Relaxed structures: Ti

Hydrostatic pressure was applied to Ti. The atoms and the lattice relaxed at each pressure.

Ti (P63/mmc), at 4 GPa, relaxed in PBEsol (VASP):
{"group": "P6_3/mmc", "cell": {"a": 2.866, "c": 4.531}, "sites": [["Ti", "2c", "1/3", "2/3", 0.25]]}

Ti (P63/mmc), at 4 GPa, relaxed in PBE (Quantum ESPRESSO):
{"group": "P6_3/mmc", "cell": {"a": 2.906, "c": 4.597}, "sites": [["Ti", "2c", "1/3", "2/3", 0.25]]}

Ti (P63/mmc), at 4 GPa, relaxed in r2SCAN (GPAW):
{"group": "P6_3/mmc", "cell": {"a": 2.903, "c": 4.585}, "sites": [["Ti", "2c", "1/3", "2/3", 0.25]]}

Ti (P63/mmc), at 8 GPa, relaxed in PBEsol (VASP):
{"group": "P6_3/mmc", "cell": {"a": 2.837, "c": 4.49}, "sites": [["Ti", "2c", "1/3", "2/3", 0.25]]}

Ti (P63/mmc), at 8 GPa, relaxed in PBE (Quantum ESPRESSO):
{"group": "P6_3/mmc", "cell": {"a": 2.876, "c": 4.552}, "sites": [["Ti", "2c", "1/3", "2/3", 0.25]]}

Ti (P63/mmc), at 8 GPa, relaxed in r2SCAN (GPAW):
{"group": "P6_3/mmc", "cell": {"a": 2.876, "c": 4.539}, "sites": [["Ti", "2c", "1/3", "2/3", 0.25]]}

Ti (P63/mmc), at 12 GPa, relaxed in PBEsol (VASP):
{"group": "P6_3/mmc", "cell": {"a": 2.811, "c": 4.455}, "sites": [["Ti", "2c", "1/3", "2/3", 0.25]]}

Ti (P63/mmc), at 12 GPa, relaxed in PBE (Quantum ESPRESSO):
{"group": "P6_3/mmc", "cell": {"a": 2.85, "c": 4.511}, "sites": [["Ti", "2c", "1/3", "2/3", 0.25]]}

Ti (P63/mmc), at 12 GPa, relaxed in r2SCAN (GPAW):
{"group": "P6_3/mmc", "cell": {"a": 2.851, "c": 4.5}, "sites": [["Ti", "2c", "1/3", "2/3", 0.25]]}

Ti (P63/mmc), at 16 GPa, relaxed in PBEsol (VASP):
{"group": "P6_3/mmc", "cell": {"a": 2.788, "c": 4.423}, "sites": [["Ti", "2c", "1/3", "2/3", 0.25]]}

Ti (P63/mmc), at 16 GPa, relaxed in PBE (Quantum ESPRESSO):
{"group": "P6_3/mmc", "cell": {"a": 2.825, "c": 4.477}, "sites": [["Ti", "2c", "1/3", "2/3", 0.25]]}

Ti (P63/mmc), at 16 GPa, relaxed in r2SCAN (GPAW):
{"group": "P6_3/mmc", "cell": {"a": 2.828, "c": 4.461}, "sites": [["Ti", "2c", "1/3", "2/3", 0.25]]}
